Relaxed structures: La2Pd3IrSn4

In La2Pd3IrSn4, one Pd atom in 9 (4-fold site) was replaced by Ni, Zn or In. All runs used one cell of 30 atoms, in which the atoms and the lattice relaxed.

La2Pd3IrSn4 (C222), relaxed in r2SCAN:
{"group": "C222", "cell": {"a": 6.452, "b": 6.459, "c": 10.815}, "sites": [["Ir", "2a", 0, 0, 0], ["La", "4k", 0.25, 0.25, 0.7588], ["Pd", "2b", 0, 0.5, 0], ["Pd", "4k", 0.25, 0.25, 0.3677], ["Sn", "2c", 0, 0.5, 0.5], ["Sn", "2d", 0, 0, 0.5], ["Sn", "4k", 0.25, 0.25, 0.1254]]}

La2Pd3IrSn4 (C222), relaxed in PBEsol:
{"group": "C222", "cell": {"a": 6.396, "b": 6.398, "c": 10.741}, "sites": [["Ir", "2a", 0, 0, 0], ["La", "4k", 0.25, 0.25, 0.2411], ["Pd", "2b", 0, 0.5, 0], ["Pd", "4k", 0.25, 0.25, 0.6322], ["Sn", "2c", 0, 0.5, 0.5], ["Sn", "2d", 0, 0, 0.5], ["Sn", "4k", 0.25, 0.25, 0.8731]]}

La2Pd3IrSn4 (C222), relaxed in HSE06:
{"group": "C222", "cell": {"a": 6.433, "b": 6.436, "c": 10.816}, "sites": [["Ir", "2a", 0, 0, 0], ["La", "4k", 0.25, 0.25, 0.7583], ["Pd", "2b", 0, 0.5, 0], ["Pd", "4k", 0.25, 0.25, 0.3672], ["Sn", "2c", 0, 0.5, 0.5], ["Sn", "2d", 0, 0, 0.5], ["Sn", "4k", 0.25, 0.25, 0.1247]]}

Ni substituting for Pd (4-fold site) in La2Pd3IrSn4 (C222), 1 in 9, relaxed in r2SCAN:
{"group": "C222", "cell": {"a": 6.423, "b": 19.315, "c": 10.817}, "sites": [["Ir", "2a", 0, 0, 0], ["Ir", "4g", 0, 0.3302, 0], ["La", "4k", 0.25, 0.25, 0.2411], ["La", "8l", 0.2458, 0.0823, 0.761], ["Ni", "2b", 0, 0.5, 0], ["Pd", "4g", 0, 0.1637, 0], ["Pd", "4k", 0.25, 0.25, 0.6315], ["Pd", "8l", 0.2495, 0.0832, 0.3648], ["Sn", "2c", 0, 0.5, 0.5], ["Sn", "2d", 0, 0, 0.5], ["Sn", "4h", 0, 0.1662, 0.5], ["Sn", "4h", 0, 0.3342, 0.5], ["Sn", "4k", 0.25, 0.25, 0.8729], ["Sn", "8l", 0.2354, 0.4193, 0.1218]]}

Ni substituting for Pd (4-fold site) in La2Pd3IrSn4 (C222), 1 in 9, relaxed in PBEsol:
{"group": "C222", "cell": {"a": 6.368, "b": 19.151, "c": 10.732}, "sites": [["Ir", "2a", 0, 0, 0], ["Ir", "4g", 0, 0.3285, 0], ["La", "4k", 0.25, 0.25, 0.243], ["La", "8l", 0.245, 0.0819, 0.7626], ["Ni", "2b", 0, 0.5, 0], ["Pd", "4g", 0, 0.1649, 0], ["Pd", "4k", 0.25, 0.25, 0.6287], ["Pd", "8l", 0.2495, 0.0828, 0.3638], ["Sn", "2c", 0, 0.5, 0.5], ["Sn", "2d", 0, 0, 0.5], ["Sn", "4h", 0, 0.1653, 0.5], ["Sn", "4h", 0, 0.335, 0.5], ["Sn", "4k", 0.25, 0.25, 0.8687], ["Sn", "8l", 0.2345, 0.4185, 0.1217]]}

Ni substituting for Pd (4-fold site) in La2Pd3IrSn4 (C222), 1 in 9, relaxed in HSE06:
{"group": "C222", "cell": {"a": 6.391, "b": 19.266, "c": 10.822}, "sites": [["Ir", "2a", 0, 0, 0], ["Ir", "4g", 0, 0.3261, 0], ["La", "4k", 0.25, 0.25, 0.2463], ["La", "8l", 0.2449, 0.0813, 0.763], ["Ni", "2b", 0, 0.5, 0], ["Pd", "4g", 0, 0.1651, 0], ["Pd", "4k", 0.25, 0.25, 0.6267], ["Pd", "8l", 0.2495, 0.0825, 0.3615], ["Sn", "2c", 0, 0.5, 0.5], ["Sn", "2d", 0, 0, 0.5], ["Sn", "4h", 0, 0.1644, 0.5], ["Sn", "4h", 0, 0.336, 0.5], ["Sn", "4k", 0.25, 0.25, 0.8677], ["Sn", "8l", 0.2315, 0.4177, 0.1181]]}

Zn substituting for Pd (4-fold site) in La2Pd3IrSn4 (C222), 1 in 9, relaxed in r2SCAN:
{"group": "C222", "cell": {"a": 6.448, "b": 19.384, "c": 10.827}, "sites": [["Ir", "2a", 0, 0, 0], ["Ir", "4g", 0, 0.3292, 0], ["La", "4k", 0.25, 0.25, 0.2432], ["La", "8l", 0.248, 0.0819, 0.7616], ["Pd", "4g", 0, 0.1664, 0], ["Pd", "4k", 0.25, 0.25, 0.629], ["Pd", "8l", 0.2498, 0.0831, 0.3673], ["Sn", "2c", 0, 0.5, 0.5], ["Sn", "2d", 0, 0, 0.5], ["Sn", "4h", 0, 0.1659, 0.5], ["Sn", "4h", 0, 0.3343, 0.5], ["Sn", "4k", 0.25, 0.25, 0.8706], ["Sn", "8l", 0.2456, 0.4157, 0.1252], ["Zn", "2b", 0, 0.5, 0]]}

Zn substituting for Pd (4-fold site) in La2Pd3IrSn4 (C222), 1 in 9, relaxed in PBEsol:
{"group": "C222", "cell": {"a": 6.391, "b": 19.216, "c": 10.745}, "sites": [["Ir", "2a", 0, 0, 0], ["Ir", "4g", 0, 0.3274, 0], ["La", "4k", 0.25, 0.25, 0.2456], ["La", "8l", 0.2473, 0.0814, 0.7632], ["Pd", "4g", 0, 0.1677, 0], ["Pd", "4k", 0.25, 0.25, 0.626], ["Pd", "8l", 0.2497, 0.0827, 0.3658], ["Sn", "2c", 0, 0.5, 0.5], ["Sn", "2d", 0, 0, 0.5], ["Sn", "4h", 0, 0.1649, 0.5], ["Sn", "4h", 0, 0.3352, 0.5], ["Sn", "4k", 0.25, 0.25, 0.8659], ["Sn", "8l", 0.2445, 0.4149, 0.1248], ["Zn", "2b", 0, 0.5, 0]]}

Zn substituting for Pd (4-fold site) in La2Pd3IrSn4 (C222), 1 in 9, relaxed in HSE06:
{"group": "C222", "cell": {"a": 6.401, "b": 19.294, "c": 10.878}, "sites": [["Ir", "2a", 0, 0, 0], ["Ir", "4g", 0, 0.3317, 0], ["La", "4k", 0.25, 0.25, 0.2416], ["La", "8l", 0.2489, 0.0825, 0.7593], ["Pd", "4g", 0, 0.1651, 0], ["Pd", "4k", 0.25, 0.25, 0.633], ["Pd", "8l", 0.25, 0.4164, 0.3684], ["Sn", "2c", 0, 0.5, 0.5], ["Sn", "2d", 0, 0, 0.5], ["Sn", "4h", 0, 0.1669, 0.5], ["Sn", "4h", 0, 0.3331, 0.5], ["Sn", "4k", 0.25, 0.25, 0.8741], ["Sn", "8l", 0.2486, 0.4163, 0.1276], ["Zn", "2b", 0, 0.5, 0]]}

In substituting for Pd (4-fold site) in La2Pd3IrSn4 (C222), 1 in 9, relaxed in r2SCAN:
{"group": "C222", "cell": {"a": 6.44, "b": 19.441, "c": 10.922}, "sites": [["In", "2b", 0, 0.5, 0], ["Ir", "2a", 0, 0, 0], ["Ir", "4g", 0, 0.3378, 0], ["La", "4k", 0.25, 0.25, 0.2364], ["La", "8l", 0.2449, 0.4152, 0.7525], ["Pd", "4g", 0, 0.1651, 0], ["Pd", "4k", 0.25, 0.25, 0.6384], ["Pd", "8l", 0.2497, 0.4155, 0.3747], ["Sn", "2c", 0, 0.5, 0.5], ["Sn", "2d", 0, 0, 0.5], ["Sn", "4h", 0, 0.1692, 0.5], ["Sn", "4h", 0, 0.3305, 0.5], ["Sn", "4k", 0.25, 0.25, 0.8801], ["Sn", "8l", 0.2333, 0.0855, 0.1367]]}

In substituting for Pd (4-fold site) in La2Pd3IrSn4 (C222), 1 in 9, relaxed in PBEsol:
{"group": "C222", "cell": {"a": 6.379, "b": 19.258, "c": 10.854}, "sites": [["In", "2b", 0, 0.5, 0], ["Ir", "2a", 0, 0, 0], ["Ir", "4g", 0, 0.3386, 0], ["La", "4k", 0.25, 0.25, 0.2353], ["La", "8l", 0.2444, 0.4149, 0.7521], ["Pd", "4g", 0, 0.1643, 0], ["Pd", "4k", 0.25, 0.25, 0.6394], ["Pd", "8l", 0.2495, 0.4154, 0.3752], ["Sn", "2c", 0, 0.5, 0.5], ["Sn", "2d", 0, 0, 0.5], ["Sn", "4h", 0, 0.1695, 0.5], ["Sn", "4h", 0, 0.3302, 0.5], ["Sn", "4k", 0.25, 0.25, 0.8798], ["Sn", "8l", 0.2328, 0.0853, 0.1386]]}

In substituting for Pd (4-fold site) in La2Pd3IrSn4 (C222), 1 in 9, relaxed in HSE06:
{"group": "C222", "cell": {"a": 6.396, "b": 19.383, "c": 10.944}, "sites": [["In", "2b", 0, 0.5, 0], ["Ir", "2a", 0, 0, 0], ["Ir", "4g", 0, 0.3395, 0], ["La", "4k", 0.25, 0.25, 0.2345], ["La", "8l", 0.2445, 0.4149, 0.751], ["Pd", "4g", 0, 0.1638, 0], ["Pd", "4k", 0.25, 0.25, 0.6414], ["Pd", "8l", 0.2497, 0.4152, 0.3756], ["Sn", "2c", 0, 0.5, 0.5], ["Sn", "2d", 0, 0, 0.5], ["Sn", "4h", 0, 0.1701, 0.5], ["Sn", "4h", 0, 0.3297, 0.5], ["Sn", "4k", 0.25, 0.25, 0.8828], ["Sn", "8l", 0.232, 0.0849, 0.1381]]}
